Relaxed structures: Mg2Zn2S3Se

In Mg2Zn2S3Se, every Mg atom was replaced by Sn or Pb. Each began in the structure of Mg2Zn2S3Se, and the atoms and the lattice relaxed within its symmetry.

Mg2Zn2S3Se (P3m1), relaxed in WC (Quantum ESPRESSO):
{"group": "P3m1", "cell": {"a": 3.946, "c": 12.859}, "sites": [["Mg", "1a", 0, 0, 0.2522], ["Mg", "1a", 0, 0, 0.7412], ["S", "1a", 0, 0, 0.4435], ["S", "1c", "2/3", "1/3", 0.1894], ["S", "1c", "2/3", "1/3", 0.6786], ["Se", "1a", 0, 0, 0.9422], ["Zn", "1c", "2/3", "1/3", 0.0091], ["Zn", "1c", "2/3", "1/3", 0.4978]]}

Mg2Zn2S3Se (P3m1), relaxed in SCAN (GPAW):
{"group": "P3m1", "cell": {"a": 3.952, "c": 12.884}, "sites": [["Mg", "1a", 0, 0, 0.2519], ["Mg", "1a", 0, 0, 0.7416], ["S", "1a", 0, 0, 0.4429], ["S", "1c", "2/3", "1/3", 0.1893], ["S", "1c", "2/3", "1/3", 0.6793], ["Se", "1a", 0, 0, 0.942], ["Zn", "1c", "2/3", "1/3", 0.0088], ["Zn", "1c", "2/3", "1/3", 0.4982]]}

Mg2Zn2S3Se (P3m1), relaxed in ωB97X (VASP):
{"group": "P3m1", "cell": {"a": 3.974, "c": 12.955}, "sites": [["Mg", "1a", 0, 0, 0.2517], ["Mg", "1a", 0, 0, 0.7413], ["S", "1a", 0, 0, 0.4422], ["S", "1c", "2/3", "1/3", 0.1901], ["S", "1c", "2/3", "1/3", 0.6802], ["Se", "1a", 0, 0, 0.9414], ["Zn", "1c", "2/3", "1/3", 0.0085], ["Zn", "1c", "2/3", "1/3", 0.4987]]}

Sn2Zn2S3Se (P3m1), unstable to distortion according to a learned potential, relaxed in HSE06 (our DFT code):
{"group": "P3m1", "cell": {"a": 3.903, "c": 16.797}, "sites": [["S", "1a", 0, 0, 0.4697], ["S", "1c", "2/3", "1/3", 0.1643], ["S", "1c", "2/3", "1/3", 0.6573], ["Se", "1a", 0, 0, 0.9659], ["Sn", "1a", 0, 0, 0.2476], ["Sn", "1a", 0, 0, 0.7404], ["Zn", "1c", "2/3", "1/3", 0.0098], ["Zn", "1c", "2/3", "1/3", 0.499]]}

Sn2Zn2S3Se (P3m1), unstable to distortion according to a learned potential, relaxed in PBEsol (our DFT code):
{"group": "P3m1", "cell": {"a": 3.857, "c": 16.095}, "sites": [["S", "1a", 0, 0, 0.4656], ["S", "1c", "2/3", "1/3", 0.1628], ["S", "1c", "2/3", "1/3", 0.6551], ["Se", "1a", 0, 0, 0.9615], ["Sn", "1a", 0, 0, 0.2527], ["Sn", "1a", 0, 0, 0.7445], ["Zn", "1c", "2/3", "1/3", 0.0114], ["Zn", "1c", "2/3", "1/3", 0.5003]]}

Sn2Zn2S3Se (P3m1), unstable to distortion according to a learned potential, relaxed in r2SCAN (our DFT code):
{"group": "P3m1", "cell": {"a": 3.88, "c": 16.698}, "sites": [["S", "1a", 0, 0, 0.4699], ["S", "1c", "2/3", "1/3", 0.1628], ["S", "1c", "2/3", "1/3", 0.6556], ["Se", "1a", 0, 0, 0.9662], ["Sn", "1a", 0, 0, 0.2481], ["Sn", "1a", 0, 0, 0.7406], ["Zn", "1c", "2/3", "1/3", 0.0111], ["Zn", "1c", "2/3", "1/3", 0.4997]]}

Sn2Zn2S3Se (P3m1), unstable to distortion according to a learned potential, relaxed in SCAN (GPAW):
{"group": "P3m1", "cell": {"a": 3.874, "c": 16.268}, "sites": [["S", "1a", 0, 0, 0.4667], ["S", "1c", "2/3", "1/3", 0.1632], ["S", "1c", "2/3", "1/3", 0.6555], ["Se", "1a", 0, 0, 0.9634], ["Sn", "1a", 0, 0, 0.2517], ["Sn", "1a", 0, 0, 0.7437], ["Zn", "1c", "2/3", "1/3", 0.0105], ["Zn", "1c", "2/3", "1/3", 0.4992]]}

Sn2Zn2S3Se (P3m1), unstable to distortion according to a learned potential, relaxed in LDA (SIESTA):
{"group": "P3m1", "cell": {"a": 3.831, "c": 15.624}, "sites": [["S", "1a", 0, 0, 0.4625], ["S", "1c", "2/3", "1/3", 0.1621], ["S", "1c", "2/3", "1/3", 0.6536], ["Se", "1a", 0, 0, 0.9579], ["Sn", "1a", 0, 0, 0.2577], ["Sn", "1a", 0, 0, 0.7485], ["Zn", "1c", "2/3", "1/3", 0.0115], ["Zn", "1c", "2/3", "1/3", 0.5003]]}

Pb2Zn2S3Se (P3m1), unstable to distortion according to a learned potential, relaxed in HSE06 (our DFT code):
{"group": "P3m1", "cell": {"a": 4.005, "c": 15.938}, "sites": [["Pb", "1a", 0, 0, 0.254], ["Pb", "1a", 0, 0, 0.7457], ["S", "1a", 0, 0, 0.4641], ["S", "1c", "2/3", "1/3", 0.1642], ["S", "1c", "2/3", "1/3", 0.6562], ["Se", "1a", 0, 0, 0.9616], ["Zn", "1c", "2/3", "1/3", 0.0087], ["Zn", "1c", "2/3", "1/3", 0.4996]]}

Pb2Zn2S3Se (P3m1), unstable to distortion according to a learned potential, relaxed in PBEsol (our DFT code):
{"group": "P3m1", "cell": {"a": 3.949, "c": 15.668}, "sites": [["Pb", "1a", 0, 0, 0.2564], ["Pb", "1a", 0, 0, 0.7478], ["S", "1a", 0, 0, 0.4631], ["S", "1c", "2/3", "1/3", 0.1625], ["S", "1c", "2/3", "1/3", 0.6543], ["Se", "1a", 0, 0, 0.9602], ["Zn", "1c", "2/3", "1/3", 0.0098], ["Zn", "1c", "2/3", "1/3", 0.4999]]}

Pb2Zn2S3Se (P3m1), unstable to distortion according to a learned potential, relaxed in r2SCAN (our DFT code):
{"group": "P3m1", "cell": {"a": 3.973, "c": 15.924}, "sites": [["Pb", "1a", 0, 0, 0.2548], ["Pb", "1a", 0, 0, 0.7464], ["S", "1a", 0, 0, 0.4644], ["S", "1c", "2/3", "1/3", 0.1627], ["S", "1c", "2/3", "1/3", 0.6547], ["Se", "1a", 0, 0, 0.9618], ["Zn", "1c", "2/3", "1/3", 0.0094], ["Zn", "1c", "2/3", "1/3", 0.4999]]}

Pb2Zn2S3Se (P3m1), unstable to distortion according to a learned potential, relaxed in WC (Quantum ESPRESSO):
{"group": "P3m1", "cell": {"a": 3.947, "c": 15.635}, "sites": [["Pb", "1a", 0, 0, 0.2569], ["Pb", "1a", 0, 0, 0.7482], ["S", "1a", 0, 0, 0.4627], ["S", "1c", "2/3", "1/3", 0.1627], ["S", "1c", "2/3", "1/3", 0.6543], ["Se", "1a", 0, 0, 0.9597], ["Zn", "1c", "2/3", "1/3", 0.0098], ["Zn", "1c", "2/3", "1/3", 0.4998]]}

Pb2Zn2S3Se (P3m1), unstable to distortion according to a learned potential, relaxed in SCAN (GPAW):
{"group": "P3m1", "cell": {"a": 3.956, "c": 15.849}, "sites": [["Pb", "1a", 0, 0, 0.2552], ["Pb", "1a", 0, 0, 0.747], ["S", "1a", 0, 0, 0.4644], ["S", "1c", "2/3", "1/3", 0.1623], ["S", "1c", "2/3", "1/3", 0.6545], ["Se", "1a", 0, 0, 0.9616], ["Zn", "1c", "2/3", "1/3", 0.0092], ["Zn", "1c", "2/3", "1/3", 0.4998]]}

Pb2Zn2S3Se (P3m1), unstable to distortion according to a learned potential, relaxed in ωB97X (VASP):
{"group": "P3m1", "cell": {"a": 3.983, "c": 16.353}, "sites": [["Pb", "1a", 0, 0, 0.2519], ["Pb", "1a", 0, 0, 0.7438], ["S", "1a", 0, 0, 0.4668], ["S", "1c", "2/3", "1/3", 0.1648], ["S", "1c", "2/3", "1/3", 0.6567], ["Se", "1a", 0, 0, 0.9644], ["Zn", "1c", "2/3", "1/3", 0.0074], ["Zn", "1c", "2/3", "1/3", 0.4982]]}

Pb2Zn2S3Se (P3m1), unstable to distortion according to a learned potential, relaxed in LDA (SIESTA):
{"group": "P3m1", "cell": {"a": 3.916, "c": 15.394}, "sites": [["Pb", "1a", 0, 0, 0.2597], ["Pb", "1a", 0, 0, 0.7506], ["S", "1a", 0, 0, 0.4621], ["S", "1c", "2/3", "1/3", 0.1613], ["S", "1c", "2/3", "1/3", 0.6528], ["Se", "1a", 0, 0, 0.9584], ["Zn", "1c", "2/3", "1/3", 0.0097], ["Zn", "1c", "2/3", "1/3", 0.4994]]}
